Relaxed structures: NaBr

Biaxial strain was applied to NaBr in the (001) plane. Positive strain is tensile. The atoms and the rest of the lattice relaxed, so that the only stress is the imposed one.

NaBr (Fm-3m), relaxed in r2SCAN+rVV10 (VASP):
{"group": "Fm-3m", "cell": {"a": 5.866}, "sites": [["Br", "4b", 0, 0, 0.5], ["Na", "4a", 0, 0, 0]]}

NaBr (Fm-3m), -1.2% biaxial strain in the (001) plane, relaxed in PBE (VASP):
{"group": "I4/mmm", "cell": {"a": 4.207, "c": 6.06}, "sites": [["Br", "2b", 0, 0, 0.5], ["Na", "2a", 0, 0, 0]]}

NaBr (Fm-3m), -1.2% biaxial strain in the (001) plane, relaxed in PBE+D3(BJ) (Quantum ESPRESSO):
{"group": "I4/mmm", "cell": {"a": 4.125, "c": 5.931}, "sites": [["Br", "2b", 0, 0, 0.5], ["Na", "2a", 0, 0, 0]]}

NaBr (Fm-3m), -1.2% biaxial strain in the (001) plane, relaxed in r2SCAN+rVV10 (VASP):
{"group": "I4/mmm", "cell": {"a": 4.098, "c": 5.9}, "sites": [["Br", "2b", 0, 0, 0.5], ["Na", "2a", 0, 0, 0]]}

NaBr (Fm-3m), +1.2% biaxial strain in the (001) plane, relaxed in PBE (VASP):
{"group": "I4/mmm", "cell": {"a": 4.309, "c": 5.988}, "sites": [["Br", "2b", 0, 0, 0.5], ["Na", "2a", 0, 0, 0]]}

NaBr (Fm-3m), +1.2% biaxial strain in the (001) plane, relaxed in PBE+D3(BJ) (Quantum ESPRESSO):
{"group": "I4/mmm", "cell": {"a": 4.225, "c": 5.88}, "sites": [["Br", "2b", 0, 0, 0.5], ["Na", "2a", 0, 0, 0]]}

NaBr (Fm-3m), +1.2% biaxial strain in the (001) plane, relaxed in r2SCAN+rVV10 (VASP):
{"group": "I4/mmm", "cell": {"a": 4.198, "c": 5.848}, "sites": [["Br", "2b", 0, 0, 0.5], ["Na", "2a", 0, 0, 0]]}

NaBr (Fm-3m), +2.4% biaxial strain in the (001) plane, relaxed in PBE (VASP):
{"group": "I4/mmm", "cell": {"a": 4.36, "c": 5.954}, "sites": [["Br", "2b", 0, 0, 0.5], ["Na", "2a", 0, 0, 0]]}

NaBr (Fm-3m), +2.4% biaxial strain in the (001) plane, relaxed in PBE+D3(BJ) (Quantum ESPRESSO):
{"group": "I4/mmm", "cell": {"a": 4.276, "c": 5.856}, "sites": [["Br", "2b", 0, 0, 0.5], ["Na", "2a", 0, 0, 0]]}

NaBr (Fm-3m), +2.4% biaxial strain in the (001) plane, relaxed in r2SCAN+rVV10 (VASP):
{"group": "I4/mmm", "cell": {"a": 4.247, "c": 5.821}, "sites": [["Br", "2b", 0, 0, 0.5], ["Na", "2a", 0, 0, 0]]}

NaBr (Fm-3m), +2.4% biaxial strain in the (001) plane, other dimensions held, relaxed in PBE (VASP):
{"group": "I4/mmm", "cell": {"a": 4.36, "c": 6.022}, "sites": [["Br", "2b", 0, 0, 0.5], ["Na", "2a", 0, 0, 0]]}

NaBr (Fm-3m), +2.4% biaxial strain in the (001) plane, other dimensions held, relaxed in PBE+D3(BJ) (Quantum ESPRESSO):
{"group": "I4/mmm", "cell": {"a": 4.276, "c": 5.905}, "sites": [["Br", "2b", 0, 0, 0.5], ["Na", "2a", 0, 0, 0]]}

NaBr (Fm-3m), +2.4% biaxial strain in the (001) plane, other dimensions held, relaxed in r2SCAN+rVV10 (VASP):
{"group": "I4/mmm", "cell": {"a": 4.247, "c": 5.866}, "sites": [["Br", "2b", 0, 0, 0.5], ["Na", "2a", 0, 0, 0]]}
